Relaxed structures: SnSi7

In SnSi7, every Si atom was replaced by C or Ge. Each began in the structure of SnSi7, and the atoms and the lattice relaxed within its symmetry.

SnSi7 (P-43m), relaxed in LDA (GPAW):
{"group": "P-43m", "cell": {"a": 5.535}, "sites": [["Si", "3c", 0, 0.5, 0.5], ["Si", "4e", 0.2616, 0.2616, 0.2616], ["Sn", "1a", 0, 0, 0]]}

SnC7 (P-43m), relaxed in LDA (GPAW):
{"group": "P-43m", "cell": {"a": 3.961}, "sites": [["C", "3c", 0, 0.5, 0.5], ["C", "4e", 0.2806, 0.2806, 0.2806], ["Sn", "1a", 0, 0, 0]]}

SnGe7 (P-43m), relaxed in PBE (VASP):
{"group": "P-43m", "cell": {"a": 5.879}, "sites": [["Ge", "3c", 0, 0.5, 0.5], ["Ge", "4e", 0.2583, 0.2583, 0.2583], ["Sn", "1a", 0, 0, 0]]}

SnGe7 (P-43m), relaxed in LDA (GPAW):
{"group": "P-43m", "cell": {"a": 5.74}, "sites": [["Ge", "3c", 0, 0.5, 0.5], ["Ge", "4e", 0.2582, 0.2582, 0.2582], ["Sn", "1a", 0, 0, 0]]}

SnGe7 (P-43m), held on the lattice of SnSi7, relaxed in PBE (VASP):
{"group": "P-43m", "cell": {"a": 5.612}, "sites": [["Ge", "3c", 0, 0.5, 0.5], ["Ge", "4e", 0.2592, 0.2592, 0.2592], ["Sn", "1a", 0, 0, 0]]}

SnGe7 (P-43m), held on the lattice of SnSi7, relaxed in LDA (GPAW):
{"group": "P-43m", "cell": {"a": 5.535}, "sites": [["Ge", "3c", 0, 0.5, 0.5], ["Ge", "4e", 0.2588, 0.2588, 0.2588], ["Sn", "1a", 0, 0, 0]]}
